Crystal record: La2NiGa (Amm2)

La2NiGa was modelled from La2PtGa (Amm2) by replacing Pt by Ni.

How was it computed?
Our DFT code relaxed the cell in PBEsol, with our DFT code's soft PAW datasets, plane waves to 420 eV, Gaussian smearing of 0.1 eV. A copy was also relaxed with r2SCAN (our DFT code).

Computing times, on virtual CPUs of a shared AMD EPYC server
Method | k-points | One run
PBEsol (our DFT code) | 9×10×10 | 60 s on 1 CPU
r2SCAN (our DFT code) | 9×10×10 | 54 s on 1 CPU
OFR2 (VASP) | 9×10×10 | not given
HSE06 (VASP) | 8×8×8 | not given
PBEsol+DMFT (w2dynamics) | 8×8×8 | not given
One run is the wall time to compute the 4-atom cell from scratch, at fixed geometry with those k-points, plus any analysis of its bands, orbitals and charges, which differs between methods. HSE06 (VASP) takes its exact exchange from every second k-point along each axis. DMFT's k-points and times are for primitive cells, which can have fewer atoms, and one run covers its bands and all the iterations of its loop.

The properties listed below are for a state with no moment on Ni. The plasma energy is the unscreened one, from the bands' slopes on the Fermi surface, which was sampled on a fine grid of its own, and not on the k-mesh. It is not the plasmon's energy, which is shifted by transitions between bands. Among metals that have been measured, Drude fits to optical data mostly come within 10% of such values for simple and noble metals. They are up to about 40% lower for transition metals and their compounds, and lower still for strongly correlated ones. The mean over directions is a root mean square. The product ρλ of resistivity and mean free path follows from the Fermi surface alone, which was sampled on a fine grid of its own, and not on the k-mesh. It assumes one mean free path λ for all electrons, and gives neither ρ nor λ by itself. The smaller it is, the less resistivity a thin film's or wire's surfaces add. As a guide to real films it is rough: among metals that have been measured, fits to resistivity against thickness match it for some, and are larger for most, at times tenfold. The mean over directions is a harmonic one.

Where are the atoms?
The crystal is orthorhombic (Amm2). Its primitive cell in extended XYZ format, in Å:
4
Lattice="4.2319 0 0 0 2.2922 4.9271 0 -2.2922 4.9271" pbc="T T T"
Ga 2.116 0 4.028
La 0 0 0.146
La 2.116 0 7.011
Ni 0 0 2.882

What does the calculation predict?
Property | PBEsol | r2SCAN
Formation energy (eV/atom) | −0.405 | −0.443
Volume per atom (Å³) | 23.90 | 25.08
Drude plasma energy (mean over directions), in eV | 3.40 | n/a
Resistivity times mean free path, ρλ (mean over directions), in 10⁻¹⁶ Ω m² | 14.6 | n/a

It has no band gap in PBEsol. It has none in HSE06 either. The hybrid HSE06 in our DFT code has no result, as it relaxes the parent to another structure. The machine-learned potential SevenNet-l3i5 has no result, as it relaxes the crystal to another structure. Dynamical mean-field theory (PBEsol+DMFT in w2dynamics; U = 8.5 eV and J = 0.93 eV on Ni d; no 4f states) describes the paramagnet at 600 K. Such results depend on U and J. The paramagnet is a Fermi liquid. It has a mass enhancement of 1.1 and no large unscreened d moment.

What is known of its stability?
At 0 K, PBEsol finds a vibration that is very soft or unstable.